Crystal record: Hg2V2OF6 (I41/amd)

The starting structure is that of Hg2Ni2OF6 (Fd-3m), with Ni replaced by V.

Method
VASP relaxed the atoms and the lattice in PBE+U, with PBE PAW potentials (O, F, V_pv, Hg), a 520 eV cutoff, Gaussian smearing of 0.05 eV, U = 3.25 eV on V d and 4×4×4 k-points along the computed cell's own vectors. r2SCAN was run once at that geometry, with no U, from the same starting spins. The spins are collinear and spin–orbit coupling is left out, so no moment has an orbital part. An atom's moment is the part within a sphere round it, so the atoms' moments needn't add up to the cell's. In a test, such moments on V to Ni lay typically 0.2 to 0.4 μB from measured ordered moments. In a test, a search of spin orders like the one below ended with antiparallel spins for three in four known antiferromagnets, and with parallel ones for seven in eight ferromagnets.

Computing times, on virtual CPUs of a shared server
Method | k-points | Work | Runs | Total CPU time
PBE+U (VASP) | 4×4×4 | 1 cell of 22 atoms, relaxed | 7 | 19 h
r2SCAN (VASP) | 4×4×4 | 1 cell of 22 atoms, fixed geometry | 1 | 2.7 h
A total includes any relaxation, mostly from another method's geometry, and further runs for band edges, spin states, other properties or references, whose cells and meshes can differ.

A machine-learned potential finds that the relaxed structure, once disturbed, distorts and gains about 9 meV per atom or more. The relaxed crystal lies within 0.1 Å of the higher symmetry Fd-3m. In a test of crystals so near a higher symmetry, about one in twenty had stopped over 1 meV per atom short of its minimum. In a metal, r2SCAN tends to overstate moments. The PBE+U formation energy is against the pure elements, each relaxed by the same method but with no U on V. It includes the fitted corrections of Wang et al. (2021) that the Materials Project uses: −0.687 eV for each O, −0.462 eV for each F and −1.700 eV for each V. In a test on known compounds, such values lay typically 0.05 eV per atom from measured enthalpies, and over 0.18 in one case of ten. It doesn't show whether the crystal is stable against other compounds.

Results
Property | Method and value
Net spin moment of the 22-atom cell | PBE+U gives 0.04 μB, r2SCAN gives 0.02 μB
Formation energy | PBE+U gives −2.337 eV/atom
Volume | PBE+U gives 14.80 Å³ per atom

In PBE+U the state given has antiparallel spins that cancel, and no gap or one of under 0.1 eV. Its spins started with sizes of 3 μB on V. The crystal was first relaxed from a start with parallel spins, and two other patterns of signs were then tried at that geometry. The lower lay 88 meV per atom of V below the first state, so it was relaxed in its turn and is the one given. The first had parallel spins, with a net moment of 10.28 μB for this cell. An order that wasn't tried may lie lower. The relaxation kept the symmetry of the atoms and their starting spins. Any distortions of under 0.02 Å were then averaged out. The crystal started in the space group Fd-3m and ended in I41/amd. That change may belong to this one state at 0 K, and need not be seen in a sample.

Structure
The crystal is tetragonal (I41/amd). Its 22-atom cell in fractional coordinates:
a, b, c = 7.725, 7.725, 7.717 Å; α, β, γ = 60.03°, 60.03°, 59.93°
O 0.25 0.25 0.25
O 0 0 0
F 0.6856 0.3144 0.6856
F 0.9285 0.9285 0.5715
F 0.5715 0.5715 0.9285
F 0.9356 0.5644 0.9356
F 0.9356 0.5644 0.5644
F 0.5644 0.9356 0.9356
F 0.3144 0.6856 0.6856
F 0.3215 0.3215 0.6785
F 0.6785 0.6785 0.3215
F 0.6856 0.3144 0.3144
F 0.5644 0.9356 0.5644
F 0.3144 0.6856 0.3144
V 0.125 0.625 0.625
V 0.625 0.125 0.625
V 0.625 0.625 0.125
V 0.625 0.625 0.625
Hg 0.125 0.125 0.625
Hg 0.125 0.125 0.125
Hg 0.625 0.125 0.125
Hg 0.125 0.625 0.125

Spin moments in μB, in the same order of atoms:
PBE+U: 0.00 0.00 0.00 0.02 −0.02 0.00 0.00 0.00 0.00 0.02 −0.02 0.00 0.00 0.00 −2.28 −2.28 2.30 2.30 0.00 0.00 0.00 0.00
r2SCAN: 0.00 0.00 0.00 0.01 −0.01 0.00 0.00 0.00 0.00 0.01 −0.01 0.00 0.00 0.00 −2.25 −2.25 2.26 2.26 −0.01 −0.01 0.01 0.01